Relaxed structures: GaP

One point defect at a time was put into strained GaP: P vacancy; Ga vacancy; P-on-Ga antisite. The perfect cell has 36 atoms. Its lattice was held, and the atoms relaxed.

GaP (P63mc), under -1.5% of biaxial strain in the (0001) plane, relaxed in PBE (VASP):
{"group": "P6_3mc", "cell": {"a": 3.825, "c": 6.426}, "sites": [["Ga", "2b", "1/3", "2/3", 0.9982], ["P", "2b", "1/3", "2/3", 0.6268]]}

A neutral P vacancy in GaP (P63mc), under -1.5% of biaxial strain in the (0001) plane, 36-atom cell, relaxed in PBE (VASP):
{"group": "R3m", "cell": {"a": 11.474, "c": 19.278}, "sites": [["Ga", "3a", 0, 0, 0.2586], ["Ga", "3a", 0, 0, 0.6163], ["Ga", "3a", 0, 0, 0.9448], ["Ga", "9b", 0.0948, 0.1896, 0.4442], ["Ga", "9b", 0.109, 0.5545, 0.7758], ["Ga", "9b", 0.1099, 0.555, 0.4459], ["Ga", "18c", 0.0024, 0.3341, 0.6133], ["P", "3a", 0, 0, 0.0689], ["P", "3a", 0, 0, 0.7387], ["P", "9b", 0.1057, 0.5529, 0.9019], ["P", "9b", 0.1097, 0.2193, 0.5695], ["P", "9b", 0.1106, 0.5553, 0.5694], ["P", "18c", 0.003, 0.3283, 0.4035]]}

A neutral Ga vacancy in GaP (P63mc), under -1.5% of biaxial strain in the (0001) plane, 36-atom cell, spin-polarized, relaxed in PBE (VASP):
{"group": "R3m", "cell": {"a": 11.474, "c": 19.278}, "sites": [["Ga", "3a", 0, 0, 0.6118], ["Ga", "3a", 0, 0, 0.9456], ["Ga", "9b", 0.1067, 0.2133, 0.4439], ["Ga", "9b", 0.1108, 0.5554, 0.445], ["Ga", "9b", 0.1109, 0.5555, 0.7811], ["Ga", "18c", 0.0012, 0.3284, 0.2782], ["P", "3a", 0, 0, 0.0688], ["P", "3a", 0, 0, 0.3915], ["P", "3a", 0, 0, 0.7356], ["P", "9b", 0.1023, 0.2046, 0.2374], ["P", "9b", 0.1109, 0.5555, 0.5688], ["P", "9b", 0.1109, 0.2219, 0.5685], ["P", "18c", 0.001, 0.3343, 0.0692]]}

A neutral P-on-Ga antisite in GaP (P63mc), under -1.5% of biaxial strain in the (0001) plane, 36-atom cell, relaxed in PBE (VASP):
{"group": "R3m", "cell": {"a": 11.474, "c": 19.278}, "sites": [["Ga", "3a", 0, 0, 0.6122], ["Ga", "3a", 0, 0, 0.9433], ["Ga", "9b", 0.1101, 0.555, 0.7749], ["Ga", "9b", 0.1103, 0.5551, 0.4441], ["Ga", "9b", 0.1105, 0.221, 0.4489], ["Ga", "18c", 0.0032, 0.3353, 0.9456], ["P", "3a", 0, 0, 0.0666], ["P", "3a", 0, 0, 0.2753], ["P", "3a", 0, 0, 0.4115], ["P", "3a", 0, 0, 0.7361], ["P", "9b", 0.1091, 0.2182, 0.2316], ["P", "9b", 0.1092, 0.5546, 0.2384], ["P", "9b", 0.1106, 0.5553, 0.568], ["P", "18c", 0.0011, 0.3362, 0.069]]}
